Relaxed structures: Pd2Al3

In Pd2Al3, one Pd atom in 18 was replaced by Co, Cu or Ag. All runs used one cell of 45 atoms, in which the atoms and the lattice relaxed.

Pd2Al3 (P-3m1), relaxed in SOGGA (VASP):
{"group": "P-3m1", "cell": {"a": 4.198, "c": 5.14}, "sites": [["Al", "1a", 0, 0, 0], ["Al", "2d", "1/3", "2/3", 0.6449], ["Pd", "2d", "1/3", "2/3", 0.1545]]}

Pd2Al3 (P-3m1), relaxed in r2SCAN+rVV10 (our DFT code):
{"group": "P-3m1", "cell": {"a": 4.208, "c": 5.151}, "sites": [["Al", "1a", 0, 0, 0], ["Al", "2d", "1/3", "2/3", 0.3544], ["Pd", "2d", "1/3", "2/3", 0.8433]]}

Co substituting for Pd in Pd2Al3 (P-3m1), 1 in 18, relaxed in r2SCAN (our DFT code):
{"group": "R3m", "cell": {"a": 12.609, "c": 15.447}, "sites": [["Al", "3a", 0, 0, 0.0985], ["Al", "3a", 0, 0, 0.437], ["Al", "3a", 0, 0, 0.7752], ["Al", "9b", 0.1078, 0.2156, 0.8955], ["Al", "9b", 0.1106, 0.5553, 0.2221], ["Al", "9b", 0.1109, 0.2218, 0.2212], ["Al", "9b", 0.2125, 0.1062, 0.0053], ["Al", "9b", 0.2219, 0.1109, 0.6738], ["Al", "9b", 0.2222, 0.1111, 0.34], ["Al", "18c", 0.0007, 0.3349, 0.437], ["Co", "3a", 0, 0, 0.939], ["Pd", "3a", 0, 0, 0.2727], ["Pd", "3a", 0, 0, 0.6094], ["Pd", "9b", 0.2213, 0.4425, 0.8358], ["Pd", "9b", 0.2217, 0.1108, 0.8369], ["Pd", "9b", 0.222, 0.111, 0.503], ["Pd", "18c", 0.0002, 0.3335, 0.9409]]}

Co substituting for Pd in Pd2Al3 (P-3m1), 1 in 18, relaxed in PBEsol (our DFT code):
{"group": "R3m", "cell": {"a": 12.578, "c": 15.41}, "sites": [["Al", "3a", 0, 0, 0.0986], ["Al", "3a", 0, 0, 0.4368], ["Al", "3a", 0, 0, 0.775], ["Al", "9b", 0.1079, 0.2158, 0.8953], ["Al", "9b", 0.1107, 0.5553, 0.2222], ["Al", "9b", 0.1109, 0.2218, 0.221], ["Al", "9b", 0.2128, 0.1064, 0.0055], ["Al", "9b", 0.2219, 0.1109, 0.6739], ["Al", "9b", 0.2222, 0.1111, 0.3402], ["Al", "18c", 0.0007, 0.335, 0.4368], ["Co", "3a", 0, 0, 0.9389], ["Pd", "3a", 0, 0, 0.2722], ["Pd", "3a", 0, 0, 0.6089], ["Pd", "9b", 0.2212, 0.4423, 0.8363], ["Pd", "9b", 0.2217, 0.1108, 0.8372], ["Pd", "9b", 0.222, 0.111, 0.5034], ["Pd", "18c", 0.0002, 0.3335, 0.9405]]}

Co substituting for Pd in Pd2Al3 (P-3m1), 1 in 18, relaxed in SOGGA (VASP):
{"group": "R3m", "cell": {"a": 12.553, "c": 15.382}, "sites": [["Al", "3a", 0, 0, 0.0987], ["Al", "3a", 0, 0, 0.4367], ["Al", "3a", 0, 0, 0.7748], ["Al", "9b", 0.108, 0.216, 0.8953], ["Al", "9b", 0.1107, 0.5553, 0.2221], ["Al", "9b", 0.1109, 0.2218, 0.221], ["Al", "9b", 0.2131, 0.1066, 0.0057], ["Al", "9b", 0.2218, 0.1109, 0.6741], ["Al", "9b", 0.2222, 0.1111, 0.3403], ["Al", "18c", 0.0007, 0.3349, 0.4367], ["Co", "3a", 0, 0, 0.9386], ["Pd", "3a", 0, 0, 0.2718], ["Pd", "3a", 0, 0, 0.6084], ["Pd", "9b", 0.2211, 0.4423, 0.8368], ["Pd", "9b", 0.2216, 0.1108, 0.8376], ["Pd", "9b", 0.222, 0.111, 0.5038], ["Pd", "18c", 0, 0.3332, 0.2734]]}

Co substituting for Pd in Pd2Al3 (P-3m1), 1 in 18, relaxed in r2SCAN+rVV10 (our DFT code):
{"group": "R3m", "cell": {"a": 12.579, "c": 15.419}, "sites": [["Al", "3a", 0, 0, 0.0985], ["Al", "3a", 0, 0, 0.4369], ["Al", "3a", 0, 0, 0.7751], ["Al", "9b", 0.1078, 0.2157, 0.8955], ["Al", "9b", 0.1106, 0.5553, 0.2221], ["Al", "9b", 0.1109, 0.2219, 0.2211], ["Al", "9b", 0.2126, 0.1063, 0.0054], ["Al", "9b", 0.2219, 0.1109, 0.6739], ["Al", "9b", 0.2221, 0.1111, 0.3401], ["Al", "18c", 0.0007, 0.3349, 0.4369], ["Co", "3a", 0, 0, 0.939], ["Pd", "3a", 0, 0, 0.2726], ["Pd", "3a", 0, 0, 0.6093], ["Pd", "9b", 0.2212, 0.4425, 0.8359], ["Pd", "9b", 0.2217, 0.1108, 0.837], ["Pd", "9b", 0.222, 0.111, 0.5031], ["Pd", "18c", 0.0002, 0.3335, 0.9408]]}

Cu substituting for Pd in Pd2Al3 (P-3m1), 1 in 18, relaxed in r2SCAN (our DFT code):
{"group": "R3m", "cell": {"a": 12.649, "c": 15.437}, "sites": [["Al", "3a", 0, 0, 0.2289], ["Al", "3a", 0, 0, 0.5624], ["Al", "3a", 0, 0, 0.8981], ["Al", "9b", 0.1109, 0.2219, 0.6598], ["Al", "9b", 0.1111, 0.2221, 0.9935], ["Al", "9b", 0.1111, 0.2222, 0.3259], ["Al", "9b", 0.222, 0.444, 0.7789], ["Al", "9b", 0.2221, 0.4442, 0.4438], ["Al", "9b", 0.2221, 0.4442, 0.111], ["Al", "18c", 0.0005, 0.3336, 0.2289], ["Cu", "3a", 0, 0, 0.061], ["Pd", "3a", 0, 0, 0.392], ["Pd", "3a", 0, 0, 0.7256], ["Pd", "9b", 0.1096, 0.2192, 0.1617], ["Pd", "9b", 0.1105, 0.221, 0.831], ["Pd", "9b", 0.1111, 0.2222, 0.4966], ["Pd", "18c", 0.0006, 0.3335, 0.7253]]}

Cu substituting for Pd in Pd2Al3 (P-3m1), 1 in 18, relaxed in PBEsol (our DFT code):
{"group": "R3m", "cell": {"a": 12.616, "c": 15.401}, "sites": [["Al", "3a", 0, 0, 0.2291], ["Al", "3a", 0, 0, 0.5626], ["Al", "3a", 0, 0, 0.8983], ["Al", "9b", 0.1109, 0.2219, 0.6596], ["Al", "9b", 0.1111, 0.2222, 0.9933], ["Al", "9b", 0.1111, 0.2222, 0.3258], ["Al", "9b", 0.222, 0.4441, 0.7788], ["Al", "9b", 0.2221, 0.4442, 0.111], ["Al", "9b", 0.2221, 0.4442, 0.4439], ["Al", "18c", 0.0005, 0.3336, 0.2291], ["Cu", "3a", 0, 0, 0.0614], ["Pd", "3a", 0, 0, 0.3924], ["Pd", "3a", 0, 0, 0.7261], ["Pd", "9b", 0.1096, 0.2193, 0.1613], ["Pd", "9b", 0.1105, 0.221, 0.8306], ["Pd", "9b", 0.1111, 0.2222, 0.4961], ["Pd", "18c", 0.0006, 0.3335, 0.7257]]}

Cu substituting for Pd in Pd2Al3 (P-3m1), 1 in 18, relaxed in SOGGA (VASP):
{"group": "R3m", "cell": {"a": 12.591, "c": 15.374}, "sites": [["Al", "3a", 0, 0, 0.2293], ["Al", "3a", 0, 0, 0.5627], ["Al", "3a", 0, 0, 0.8983], ["Al", "9b", 0.1109, 0.2219, 0.6595], ["Al", "9b", 0.1111, 0.5555, 0.6597], ["Al", "9b", 0.1111, 0.2222, 0.3257], ["Al", "9b", 0.222, 0.4441, 0.7788], ["Al", "9b", 0.2221, 0.4442, 0.111], ["Al", "9b", 0.2221, 0.4442, 0.4438], ["Al", "18c", 0.0005, 0.3336, 0.2292], ["Cu", "3a", 0, 0, 0.062], ["Pd", "3a", 0, 0, 0.3929], ["Pd", "3a", 0, 0, 0.7265], ["Pd", "9b", 0.1097, 0.2194, 0.161], ["Pd", "9b", 0.1105, 0.221, 0.8301], ["Pd", "9b", 0.1111, 0.2222, 0.4957], ["Pd", "18c", 0.0006, 0.3335, 0.7262]]}

Cu substituting for Pd in Pd2Al3 (P-3m1), 1 in 18, relaxed in r2SCAN+rVV10 (our DFT code):
{"group": "R3m", "cell": {"a": 12.618, "c": 15.408}, "sites": [["Al", "3a", 0, 0, 0.2289], ["Al", "3a", 0, 0, 0.5624], ["Al", "3a", 0, 0, 0.8982], ["Al", "9b", 0.1109, 0.2219, 0.6597], ["Al", "9b", 0.111, 0.222, 0.9934], ["Al", "9b", 0.1111, 0.2222, 0.3259], ["Al", "9b", 0.222, 0.4441, 0.7788], ["Al", "9b", 0.2221, 0.4442, 0.4439], ["Al", "9b", 0.2221, 0.4442, 0.111], ["Al", "18c", 0.0005, 0.3336, 0.229], ["Cu", "3a", 0, 0, 0.0611], ["Pd", "3a", 0, 0, 0.392], ["Pd", "3a", 0, 0, 0.7257], ["Pd", "9b", 0.1096, 0.2193, 0.1617], ["Pd", "9b", 0.1105, 0.221, 0.8309], ["Pd", "9b", 0.1111, 0.2222, 0.4965], ["Pd", "18c", 0.0006, 0.3335, 0.7254]]}

Ag substituting for Pd in Pd2Al3 (P-3m1), 1 in 18, relaxed in r2SCAN (our DFT code):
{"group": "R3m", "cell": {"a": 12.686, "c": 15.486}, "sites": [["Ag", "3a", 0, 0, 0.7243], ["Al", "3a", 0, 0, 0.2288], ["Al", "3a", 0, 0, 0.5594], ["Al", "3a", 0, 0, 0.8983], ["Al", "9b", 0.1037, 0.5518, 0.3252], ["Al", "9b", 0.1108, 0.5554, 0.6596], ["Al", "9b", 0.1111, 0.2222, 0.3263], ["Al", "9b", 0.22, 0.44, 0.4501], ["Al", "9b", 0.222, 0.111, 0.1114], ["Al", "9b", 0.2221, 0.4441, 0.1102], ["Al", "18c", 0.0001, 0.3319, 0.2287], ["Pd", "3a", 0, 0, 0.0596], ["Pd", "3a", 0, 0, 0.391], ["Pd", "9b", 0.1102, 0.2205, 0.4967], ["Pd", "9b", 0.1103, 0.2207, 0.8291], ["Pd", "9b", 0.111, 0.5555, 0.8299], ["Pd", "18c", 0.0002, 0.3334, 0.3919]]}

Ag substituting for Pd in Pd2Al3 (P-3m1), 1 in 18, relaxed in PBEsol (our DFT code):
{"group": "R3m", "cell": {"a": 12.652, "c": 15.449}, "sites": [["Ag", "3a", 0, 0, 0.0581], ["Al", "3a", 0, 0, 0.2317], ["Al", "3a", 0, 0, 0.5623], ["Al", "3a", 0, 0, 0.8931], ["Al", "9b", 0.1039, 0.552, 0.6584], ["Al", "9b", 0.1108, 0.5554, 0.9927], ["Al", "9b", 0.1111, 0.2222, 0.6595], ["Al", "9b", 0.2201, 0.4402, 0.7833], ["Al", "9b", 0.222, 0.111, 0.4447], ["Al", "9b", 0.222, 0.4441, 0.4434], ["Al", "18c", 0.0002, 0.3319, 0.5622], ["Pd", "3a", 0, 0, 0.3933], ["Pd", "3a", 0, 0, 0.7247], ["Pd", "9b", 0.1102, 0.2204, 0.8296], ["Pd", "9b", 0.1104, 0.2208, 0.1621], ["Pd", "9b", 0.111, 0.5555, 0.1628], ["Pd", "18c", 0.0002, 0.3334, 0.7256]]}

Ag substituting for Pd in Pd2Al3 (P-3m1), 1 in 18, relaxed in SOGGA (VASP):
{"group": "R3m", "cell": {"a": 12.625, "c": 15.42}, "sites": [["Ag", "3a", 0, 0, 0.7253], ["Al", "3a", 0, 0, 0.2291], ["Al", "3a", 0, 0, 0.5601], ["Al", "3a", 0, 0, 0.8984], ["Al", "9b", 0.1042, 0.5521, 0.325], ["Al", "9b", 0.1108, 0.5554, 0.6593], ["Al", "9b", 0.1111, 0.2222, 0.326], ["Al", "9b", 0.2202, 0.4404, 0.45], ["Al", "9b", 0.222, 0.111, 0.1113], ["Al", "9b", 0.222, 0.4441, 0.11], ["Al", "18c", 0.0002, 0.3319, 0.229], ["Pd", "3a", 0, 0, 0.0603], ["Pd", "3a", 0, 0, 0.3918], ["Pd", "9b", 0.1102, 0.2203, 0.4959], ["Pd", "9b", 0.1105, 0.2209, 0.8284], ["Pd", "9b", 0.111, 0.5555, 0.829], ["Pd", "18c", 0.0003, 0.3335, 0.3928]]}

Ag substituting for Pd in Pd2Al3 (P-3m1), 1 in 18, relaxed in r2SCAN+rVV10 (our DFT code):
{"group": "R3m", "cell": {"a": 12.655, "c": 15.458}, "sites": [["Ag", "3a", 0, 0, 0.7244], ["Al", "3a", 0, 0, 0.2289], ["Al", "3a", 0, 0, 0.5596], ["Al", "3a", 0, 0, 0.8983], ["Al", "9b", 0.1039, 0.5519, 0.3251], ["Al", "9b", 0.1108, 0.5554, 0.6595], ["Al", "9b", 0.1111, 0.2222, 0.3262], ["Al", "9b", 0.2201, 0.4401, 0.45], ["Al", "9b", 0.222, 0.111, 0.1114], ["Al", "9b", 0.2221, 0.4441, 0.1101], ["Al", "18c", 0.0002, 0.3319, 0.2288], ["Pd", "3a", 0, 0, 0.0596], ["Pd", "3a", 0, 0, 0.3911], ["Pd", "9b", 0.1102, 0.2204, 0.4966], ["Pd", "9b", 0.1104, 0.2208, 0.8291], ["Pd", "9b", 0.111, 0.5555, 0.8298], ["Pd", "18c", 0.0002, 0.3334, 0.392]]}
